Relaxed structures: Pt2AuAg

Films of Pt2AuAg with (010) faces were cut to different thicknesses. Each has the bulk's composition, and bare surfaces. Indices refer to the conventional cell of the ordered crystal (C2/m). On the hexagonal axes of the simpler crystal in which Ag and Au aren't told apart, (010) is of the type {11-20}. The in-plane lattice was held at the bulk's, and all atoms relaxed.

The (010) surface of Pt2AuAg (C2/m), 4.2 Å film, relaxed in PBEsol (VASP):
12
Lattice="4.8206 0 0 -1.6131 9.3803 0 0 0 15.7874" pbc="T T F"
Ag 2.41 0 6.482
Au -0.807 4.69 6.47
Pt 0.711 2.363 6.625
Pt 2.497 7.017 6.625
Au 0 0 7.894
Pt 3.131 2.348 7.894
Ag 1.604 4.69 7.894
Pt 0.076 7.033 7.894
Pt 0.711 2.363 9.162
Pt 2.497 7.017 9.162
Ag 2.41 0 9.306
Au -0.807 4.69 9.317

The (010) surface of Pt2AuAg (C2/m), 5.6 Å film, relaxed in PBEsol (VASP):
16
Lattice="4.8206 0 0 -1.6131 9.3803 0 0 0 17.1811" pbc="T T F"
Ag 2.41 0 6.398
Au -0.807 4.69 6.54
Pt 0.796 2.39 6.689
Pt 2.411 6.991 6.689
Au 0 0 7.708
Pt 3.209 2.358 7.807
Pt -0.001 7.022 7.807
Ag 1.604 4.69 7.924
Ag 2.41 0 9.257
Pt 0.805 2.332 9.374
Pt 2.402 7.048 9.374
Au -0.807 4.69 9.473
Pt 3.218 2.301 10.492
Pt -0.01 7.08 10.492
Au 0 0 10.641
Ag 1.604 4.69 10.783

The (010) surface of Pt2AuAg (C2/m), 7.0 Å film, relaxed in PBEsol (VASP):
20
Lattice="4.8206 0 0 -1.6131 9.3803 0 0 0 18.5748" pbc="T T F"
Ag 2.41 0 6.456
Au -0.807 4.69 6.483
Pt 0.756 2.371 6.694
Pt 2.451 7.01 6.694
Au 0 0 7.776
Ag 1.604 4.69 7.826
Pt 3.17 2.347 7.89
Pt 0.037 7.033 7.89
Ag 2.41 0 9.287
Pt 0.766 2.323 9.287
Au -0.807 4.69 9.287
Pt 2.442 7.057 9.287
Pt 3.17 2.347 10.685
Ag 1.604 4.69 10.748
Pt 0.037 7.033 10.685
Au 0 0 10.798
Pt 0.756 2.371 11.881
Pt 2.451 7.01 11.881
Ag 2.41 0 12.119
Au -0.807 4.69 12.091

The (010) surface of Pt2AuAg (C2/m), 8.4 Å film, relaxed in PBEsol (VASP):
24
Lattice="4.8206 0 0 -1.6131 9.3803 0 0 0 19.9685" pbc="T T F"
Ag 2.41 0 6.417
Au -0.807 4.69 6.486
Pt 0.778 2.377 6.709
Pt 2.43 7.003 6.709
Au 0 0 7.73
Ag 1.604 4.69 7.839
Pt 3.196 2.357 7.9
Pt 0.011 7.023 7.9
Ag 2.41 0 9.237
Pt 0.804 2.343 9.324
Au -0.807 4.69 9.328
Pt 2.403 7.038 9.324
Au 0 0 10.64
Pt 3.21 2.347 10.645
Pt -0.002 7.033 10.645
Ag 1.604 4.69 10.731
Ag 2.41 0 12.13
Pt 0.818 2.333 12.068
Pt 2.389 7.047 12.068
Au -0.807 4.69 12.239
Pt 3.236 2.313 13.26
Pt -0.029 7.068 13.26
Au 0 0 13.482
Ag 1.604 4.69 13.551
